Tetragonal HfTiSi from first principles

This crystal was derived from ZrTiSi (I4/mmm) by replacing Zr by Hf.

The geometry is from r2SCAN (500 eV cutoff) under symmetry constraints. Values from the hybrid HSE06 follow a separate relaxation.

Computing times, on virtual CPUs of a shared AMD EPYC server
Method | k-points | One run
r2SCAN | 10×10×10 | 60 s on 1 CPU
r2SCAN+SOC | 10×10×10 | 1.7 min on 6 CPUs
HSE03 | 8×8×8 | 35 s on 6 CPUs
HSE06 | 8×8×8 | 42 s on 6 CPUs
PBEsol+DMFT (w2dynamics) | 10×10×10 | not given
One run is the wall time to compute the 6-atom cell from scratch, at fixed geometry with those k-points, plus any analysis of its bands, orbitals and charges, which differs between methods. DMFT's k-points and times are for primitive cells, which can have fewer atoms, and one run covers its bands and all the iterations of its loop.

In a related crystal, the Drude plasma energy (mean over directions) still moved with a finer grid through the Fermi surface. The plasma energy is the unscreened one, from the bands' slopes on the Fermi surface, which was sampled on a fine grid of its own, and not on the k-mesh. It is not the plasmon's energy, which is shifted by transitions between bands. Among metals that have been measured, Drude fits to optical data mostly come within 10% of such values for simple and noble metals. They are up to about 40% lower for transition metals and their compounds, and lower still for strongly correlated ones. The mean over directions is a root mean square. Spin-orbit coupling can matter with Hf: in tests on metals with 5d elements, it lowered the plasma energy by 5% typically and 17% at most. The resistivity is only the part that phonons cause in a perfect, ordered crystal, by the Boltzmann equation with harmonic phonons and no thermal expansion. In tests, half of 74 compounds measured 1.1 to 2 times r2SCAN's value, or 1.2 to 2.1 times PBEsol's, in part from their defects. A quarter measured more, carbides often several times as much, and a few about a third less than was computed. Spin-orbit coupling is left out, and can matter with Hf: in tests with Ta, W, Re, Ir and Pt, leaving it out put the resistivity 4 to 36% low. The mean over directions is the inverse of the mean conductivity, and is near a polycrystal's value. HSE06 tends to make a metal's bands too wide and its moments too large, so a GGA is often nearer to measurement.

The crystal is tetragonal (I4/mmm). Its primitive cell in JSON:
{"lattice_angstrom": [[0.0, -3.746, 0.0], [-3.746, 0.0, 0.0], [1.873, -1.873, -7.298]], "species": ["Si", "Si", "Ti", "Ti", "Hf", "Hf"], "fractional": [[0.3687, 0.6313, 0.2626], [0.6313, 0.3687, 0.7374], [0.5, 0.0, 0.0], [0.0, 0.5, 0.0], [0.179, 0.821, 0.6421], [0.821, 0.179, 0.3579]]}

At 0 K, r2SCAN finds no imaginary vibration in a supercell of 384 atoms.

Method | Formation energy (eV/atom) | Volume per atom (Å³) | Resistivity from phonons at 300 K (mean over directions), in μΩ cm | Drude plasma energy (mean over directions), in eV
r2SCAN | −0.762 | 17.07 | 34.1 | 4.09
HSE06 | −0.765 | 17.09 | n/a | n/a

It has no band gap in r2SCAN, and the states at the Fermi level are mainly Ti d and Hf d. It has none in HSE03 or HSE06 either. Dynamical mean-field theory (PBEsol+DMFT in w2dynamics; U = 3.7 eV and J = 0.57 eV on Ti d) describes the paramagnet at 600 K. Such results depend on U and J. The paramagnet is a Fermi liquid. It has a mass enhancement of 1.2 and no large unscreened d moment.